Relaxed structures: RhCuAl4

A uniaxial stress strained RhCuAl4 along [001]. Positive strain is tensile. The atoms and the rest of the lattice relaxed, so that the only stress is the imposed one.

RhCuAl4 (I422), -2% uniaxial strain along [001], relaxed in PBEsol (GPAW) (doubtful: the run may have ended in a false, metastable or unconverged electronic or spin state):
{"group": "I422", "cell": {"a": 6.028, "c": 4.891}, "sites": [["Al", "8j", 0.1617, 0.3383, 0.25], ["Cu", "2a", 0, 0, 0], ["Rh", "2b", 0, 0, 0.5]]}

RhCuAl4 (I422), -1% uniaxial strain along [001], relaxed in PBEsol (GPAW) (doubtful: the run may have ended in a false, metastable or unconverged electronic or spin state):
{"group": "I422", "cell": {"a": 6.014, "c": 4.941}, "sites": [["Al", "8j", 0.1627, 0.3373, 0.25], ["Cu", "2a", 0, 0, 0], ["Rh", "2b", 0, 0, 0.5]]}

RhCuAl4 (I422), +1% uniaxial strain along [001], relaxed in PBEsol (GPAW):
{"group": "I422", "cell": {"a": 5.982, "c": 5.04}, "sites": [["Al", "8j", 0.1647, 0.3353, 0.25], ["Cu", "2a", 0, 0, 0], ["Rh", "2b", 0, 0, 0.5]]}

RhCuAl4 (I422), +2% uniaxial strain along [001], relaxed in PBEsol (GPAW):
{"group": "I422", "cell": {"a": 5.966, "c": 5.09}, "sites": [["Al", "8j", 0.1659, 0.3341, 0.25], ["Cu", "2a", 0, 0, 0], ["Rh", "2b", 0, 0, 0.5]]}

RhCuAl4 (I422), +2% uniaxial strain along [001], other dimensions held, relaxed in PBEsol (GPAW):
{"group": "I422", "cell": {"a": 5.998, "c": 5.09}, "sites": [["Al", "8j", 0.166, 0.334, 0.25], ["Cu", "2a", 0, 0, 0], ["Rh", "2b", 0, 0, 0.5]]}
